Trigonal AgTaCl6 from first principles

The starting structure is a calculated one from the Alexandria database (agm003766466).

Method
We optimised the atoms and lattice with plane-wave HSE06 in our DFT code, keeping the symmetry. We then ran the hybrid RS-DDH+SOC (our DFT code) and PBEsol+SOC (GPAW) on the result. For comparison we relaxed it with r2SCAN (our DFT code).

Computing times, on virtual CPUs of a shared AMD EPYC server
Method | k-points | One run
HSE06 (our DFT code) | 5×5×5 | 32 s on 4 CPUs
r2SCAN (our DFT code) | 5×5×5 | 31 s on 1 CPU
PBEsol+SOC (GPAW) | 5×5×5 | not given
rSCAN (Quantum ESPRESSO) | 5×5×5 | not given
RS-DDH+SOC (our DFT code) | 3×3×3 | 2 min on 2 CPUs
HSE06+BSE (VASP) | 5×5×5 | not given
One run is the wall time to compute the 8-atom cell from scratch, at fixed geometry with those k-points, plus any analysis of its bands, orbitals and charges, which differs between methods. One run of RS-DDH+SOC (our DFT code) leaves out the run for its permittivity. The time of a method with +BSE in its name includes its semilocal bands and screening, but not the run whose gap it borrows.

RS-DDH is a range-separated dielectric-dependent hybrid on PBE, with a quarter of exact exchange within the Thomas-Fermi range and a share 1/ε∞ beyond it. By the cell's electronic permittivity in r2SCAN, 1/ε∞ is 25.4%.

Structure
Trigonal, R-3 (No. 148, hexagonal axes), with a = 6.498 Å, c = 17.605 Å
Cl 18f (0.0356, 0.3713, 0.0898)
Ag 3a (0, 0, 0)
Ta 3b (0, 0, 1/2)

Ta has 6 Cl at 2.35 Å; Ag has 6 Cl at 2.80 Å.

Properties
Property | Method and value
Band gap (eV) | HSE06 gives 3.35, r2SCAN gives 2.25, RS-DDH+SOC gives 4.07, PBEsol+SOC gives 1.95
Formation energy (eV/atom) | HSE06 gives −1.239, r2SCAN gives −1.357
Volume per atom (Å³) | HSE06 gives 26.83, r2SCAN gives 25.13
Harmonic-mean electron mass (m_e) | r2SCAN gives 1.406, PBEsol+SOC gives 1.205
Highest TO phonon at Γ (cm⁻¹) | HSE06 gives 381, r2SCAN gives 377

In HSE06 the gap is direct. The machine-learned potential PET-OMAD-S+D3(BJ) disagrees on the volume per atom, giving 22.61 Å³. Excitons were added by the Bethe-Salpeter equation (HSE06+BSE, in VASP), on r2SCAN bands moved rigidly to the gap of HSE06. In tests, such excitons' binding energies lay 10 to 90% above those of published calculations. The ions are held still. In a polar crystal their screening weakens the real binding, at times severalfold if it is well under 1 eV. HSE06's gap is often 1 to 3 eV too narrow in a wide-gap crystal, and about 1 eV in a thin film, which puts the excitons too low by as much, and an index up to 15% too high. In HSE06+BSE, the lowest direct exciton's binding energy is 0.85 eV and the lowest bright exciton's energy is 2.71 eV. The binding energy counts from the smallest direct gap, and that exciton is dark or weak.

Stability
At 0 K, HSE06 finds no imaginary vibration at the zone centre.